Relaxed structures: HfTiTaN3

The Ti and Ta atoms of HfTiTaN3 were arranged in different patterns on the sites that they share. All patterns used one cell of 12 atoms with 4 of these sites, and the atoms and the lattice relaxed.

HfTiTaN3 (P-3m1), P-3m1 order with 0% unlike pairs, unstable to distortion according to a learned potential, relaxed in LDA:
{"group": "P-3m1", "cell": {"a": 3.065, "c": 15.02}, "sites": [["Hf", "2c", 0, 0, 0.2565], ["N", "1a", 0, 0, 0], ["N", "1b", 0, 0, 0.5], ["N", "2d", "1/3", "2/3", 0.1684], ["N", "2d", "1/3", "2/3", 0.6574], ["Ta", "2d", "1/3", "2/3", 0.9153], ["Ti", "2d", "1/3", "2/3", 0.4238]]}
